Relaxed structures: Ti2Mn2Ir2AlGe

In Ti2Mn2Ir2AlGe, every Ir atom was replaced by Co, Rh, Pd or Pt. Each began in the structure of Ti2Mn2Ir2AlGe, and the atoms and the lattice relaxed within its symmetry.

Ti2Mn2Ir2AlGe (P-4m2), spin-polarized, relaxed in HSE06:
{"group": "P-4m2", "cell": {"a": 4.235, "c": 5.942}, "sites": [["Al", "1b", 0.5, 0.5, 0], ["Ge", "1d", 0, 0, 0.5], ["Ir", "2g", 0, 0.5, 0.7519], ["Mn", "2g", 0, 0.5, 0.251], ["Ti", "1a", 0, 0, 0], ["Ti", "1c", 0.5, 0.5, 0.5]]}

Ti2Mn2Co2AlGe (P-4m2), spin-polarized, relaxed in r2SCAN (doubtful):
{"group": "P-4m2", "cell": {"a": 4.168, "c": 6.157}, "sites": [["Al", "1b", 0.5, 0.5, 0], ["Co", "2g", 0, 0.5, 0.7543], ["Ge", "1d", 0, 0, 0.5], ["Mn", "2g", 0, 0.5, 0.2505], ["Ti", "1a", 0, 0, 0], ["Ti", "1c", 0.5, 0.5, 0.5]]}

Ti2Mn2Rh2AlGe (P-4m2), spin-polarized, relaxed in r2SCAN:
{"group": "P-4m2", "cell": {"a": 4.217, "c": 5.951}, "sites": [["Al", "1b", 0.5, 0.5, 0], ["Ge", "1d", 0, 0, 0.5], ["Mn", "2g", 0, 0.5, 0.2524], ["Rh", "2g", 0, 0.5, 0.7525], ["Ti", "1a", 0, 0, 0], ["Ti", "1c", 0.5, 0.5, 0.5]]}

Ti2Mn2Rh2AlGe (P-4m2), spin-polarized, relaxed in HSE06:
{"group": "P-4m2", "cell": {"a": 4.219, "c": 5.924}, "sites": [["Al", "1b", 0.5, 0.5, 0], ["Ge", "1d", 0, 0, 0.5], ["Mn", "2g", 0, 0.5, 0.252], ["Rh", "2g", 0, 0.5, 0.7521], ["Ti", "1a", 0, 0, 0], ["Ti", "1c", 0.5, 0.5, 0.5]]}

Ti2Mn2Pd2AlGe (P-4m2), relaxed in r2SCAN:
{"group": "P-4m2", "cell": {"a": 4.254, "c": 6.029}, "sites": [["Al", "1b", 0.5, 0.5, 0], ["Ge", "1d", 0, 0, 0.5], ["Mn", "2g", 0, 0.5, 0.2549], ["Pd", "2g", 0, 0.5, 0.7563], ["Ti", "1a", 0, 0, 0], ["Ti", "1c", 0.5, 0.5, 0.5]]}

Ti2Mn2Pd2AlGe (P-4m2), relaxed in HSE06:
{"group": "P-4m2", "cell": {"a": 4.258, "c": 6.016}, "sites": [["Al", "1b", 0.5, 0.5, 0], ["Ge", "1d", 0, 0, 0.5], ["Mn", "2g", 0, 0.5, 0.2527], ["Pd", "2g", 0, 0.5, 0.7533], ["Ti", "1a", 0, 0, 0], ["Ti", "1c", 0.5, 0.5, 0.5]]}

Ti2Mn2Pt2AlGe (P-4m2), spin-polarized, relaxed in HSE06:
{"group": "P-4m2", "cell": {"a": 4.167, "c": 6.31}, "sites": [["Al", "1b", 0.5, 0.5, 0], ["Ge", "1d", 0, 0, 0.5], ["Mn", "2g", 0, 0.5, 0.2552], ["Pt", "2g", 0, 0.5, 0.7561], ["Ti", "1a", 0, 0, 0], ["Ti", "1c", 0.5, 0.5, 0.5]]}

Ti2Mn2Co2AlGe (P-4m2), held on the lattice of Ti2Mn2Ir2AlGe, spin-polarized, relaxed in PBEsol:
{"group": "P-4m2", "cell": {"a": 4.205, "c": 5.945}, "sites": [["Al", "1b", 0.5, 0.5, 0], ["Co", "2g", 0, 0.5, 0.7503], ["Ge", "1d", 0, 0, 0.5], ["Mn", "2g", 0, 0.5, 0.2533], ["Ti", "1a", 0, 0, 0], ["Ti", "1c", 0.5, 0.5, 0.5]]}

Ti2Mn2Co2AlGe (P-4m2), held on the lattice of Ti2Mn2Ir2AlGe, spin-polarized, relaxed in r2SCAN (doubtful):
{"group": "P-4m2", "cell": {"a": 4.228, "c": 5.974}, "sites": [["Al", "1b", 0.5, 0.5, 0], ["Co", "2g", 0, 0.5, 0.7544], ["Ge", "1d", 0, 0, 0.5], ["Mn", "2g", 0, 0.5, 0.2494], ["Ti", "1a", 0, 0, 0], ["Ti", "1c", 0.5, 0.5, 0.5]]}
